Relaxed structures: FeTa2O6

Films of FeTa2O6 with (100) faces were cut to different thicknesses. Each has the bulk's composition, and bare surfaces. The in-plane lattice was held at the bulk's, and all atoms relaxed.

FeTa2O6 (P42/mnm), spin-polarized, relaxed in PBEsol (VASP):
{"group": "P4_2/mnm", "cell": {"a": 4.779, "c": 9.02}, "sites": [["Fe", "2a", 0, 0, 0], ["O", "4g", 0.1925, 0.1925, 0.5], ["O", "8j", 0.2067, 0.2067, 0.1755], ["Ta", "4e", 0, 0, 0.3296]]}

The (100) surface of FeTa2O6 (P42/mnm), 4.8 Å film, spin-polarized, relaxed in PBEsol (VASP):
18
Lattice="4.779 0 0 0 9.0196 0 0 0 17.3648" pbc="T T F"
O 1.767 2.891 6.387
O 1.767 6.129 6.387
O 1.449 0 6.569
Fe 1.988 4.51 7.33
Ta 2.164 1.504 7.54
Ta 2.164 7.515 7.54
O 3.419 0 8.174
O 3.394 2.893 8.394
O 3.394 6.127 8.394
O 1.005 1.617 8.971
O 1.005 7.402 8.971
O 1.029 4.51 9.191
Ta 4.553 3.006 9.825
Ta 4.553 6.014 9.825
Fe 4.377 0 10.035
O 3.839 4.51 10.795
O 4.156 1.619 10.977
O 4.156 7.401 10.977

The (100) surface of FeTa2O6 (P42/mnm), 7.2 Å film, spin-polarized, relaxed in PBEsol (VASP):
27
Lattice="4.779 0 0 0 9.0196 0 0 0 19.7543" pbc="T T F"
O 1.843 2.897 6.431
O 1.843 6.123 6.431
O 1.79 0 6.511
Fe 2.237 4.51 7.314
Ta 2.346 1.524 7.567
Ta 2.346 7.496 7.567
O 3.571 0 8.271
O 3.592 2.85 8.347
O 3.592 6.17 8.347
O 1.094 1.57 8.951
O 1.016 4.51 9.037
O 1.094 7.45 8.951
Fe 0 0 9.877
Ta 0 3.019 9.877
Ta 0 6.001 9.877
O 3.763 4.51 10.717
O 3.685 1.57 10.803
O 3.685 7.45 10.803
O 1.187 2.85 11.407
O 1.187 6.17 11.407
O 1.208 0 11.483
Ta 2.433 1.524 12.188
Ta 2.433 7.496 12.188
Fe 2.542 4.51 12.44
O 2.989 0 13.243
O 2.936 2.897 13.323
O 2.936 6.123 13.323

The (100) surface of FeTa2O6 (P42/mnm), 9.6 Å film, spin-polarized, relaxed in PBEsol (VASP):
36
Lattice="4.779 0 0 0 9.0196 0 0 0 22.1438" pbc="T T F"
O 1.722 2.906 6.442
O 1.722 6.114 6.442
O 1.719 0 6.496
Fe 2.122 4.51 7.345
Ta 2.249 1.528 7.56
Ta 2.249 7.492 7.56
O 3.468 0 8.279
O 3.501 2.857 8.329
O 3.501 6.162 8.329
O 0.992 1.546 8.937
O 0.992 7.473 8.937
O 0.898 4.51 8.999
Fe 4.642 0 9.874
Ta 4.675 2.993 9.87
Ta 4.675 6.027 9.87
O 3.716 4.51 10.721
O 3.668 1.606 10.84
O 3.668 7.413 10.84
O 1.278 2.904 11.304
O 1.278 6.116 11.304
O 1.326 0 11.422
Ta 2.286 1.517 12.274
Fe 2.253 4.51 12.27
Ta 2.286 7.502 12.274
O 3.287 0 13.145
O 3.381 2.964 13.206
O 3.381 6.056 13.206
O 1.112 1.652 13.815
O 1.112 7.367 13.815
O 1.078 4.51 13.865
Ta 4.639 2.982 14.584
Ta 4.639 6.037 14.584
Fe 4.511 0 14.798
O 4.108 4.51 15.648
O 4.112 1.604 15.702
O 4.112 7.415 15.702
